Crystal record: EuPd5 (F-43m)

EuPd5 was derived from SrAg5 (F-43m) by replacing Ag by Pd, then replacing Sr by Eu.

VASP relaxed the cell in PBEsol, with PBE PAW potentials (Pd, Eu), a 520 eV cutoff, Gaussian smearing of 0.1 eV. That geometry also served for the hybrid HSE06 (our DFT code). A copy was also relaxed with the machine-learned potential PET-OMat-S.

Computing times, on virtual CPUs of a shared AMD EPYC server
Method | k-points | One run
PBEsol (VASP) | 9×9×9 | not given
r2SCAN (our DFT code) | 9×9×9 | 57 s on 1 CPU
mBEEF (VASP) | 9×9×9 | not given
HSE06 (our DFT code) | 7×7×7 | 82 s on 8 CPUs
PET-OMat-S | n/a | under 1 s on 1 CPU
One run is the wall time to compute the 6-atom cell from scratch, at fixed geometry with those k-points, plus any analysis of its bands, orbitals and charges, which differs between methods.

PBEsol: Without U the 4f levels lie too near the Fermi level. HSE06: An open 4f shell can settle in one of several states, which need not be the lowest. HSE06 tends to make a metal's bands too wide and its moments too large, so a GGA is often nearer to measurement. The density of states is a broadened average over interpolated bands, and can be 20% or more from the value at the Fermi level itself. Bulk EuPd5 was computed with parallel spins. At its relaxed geometry under PBEsol, one antiparallel start ends within 15 meV per magnetic atom, so the true order is left open.

The crystal is cubic (F-43m). Its primitive cell in extended XYZ format, in Å:
6
Lattice="0 3.7113 3.7113 3.7113 0 3.7113 3.7113 3.7113 0" pbc="T T T"
Eu 0 0 0
Pd 5.567 5.567 5.567
Pd 4.636 2.787 4.636
Pd 4.636 4.636 2.787
Pd 2.787 2.787 2.787
Pd 2.787 4.636 4.636

Property | Method and value
Formation energy (eV/atom) | PBEsol gives −0.355, PET-OMat-S gives −0.368
Spin moment per atom (μB) | PBEsol gives 1.09, HSE06 gives 1.04
Volume per atom (Å³) | PBEsol gives 17.04, PET-OMat-S gives 18.15
Bulk modulus (GPa) | PET-OMat-S gives 110
Density of states at E_F (states/eV per atom) | PBEsol gives 2.52, HSE06 gives 0.73
Shear modulus (GPa) | PET-OMat-S gives 35

It has no band gap in PBEsol, and the states at the Fermi level are mainly Eu f and Pd d. It has none in HSE06 either.

At 0 K, r2SCAN in our DFT code finds no imaginary vibration at the zone centre.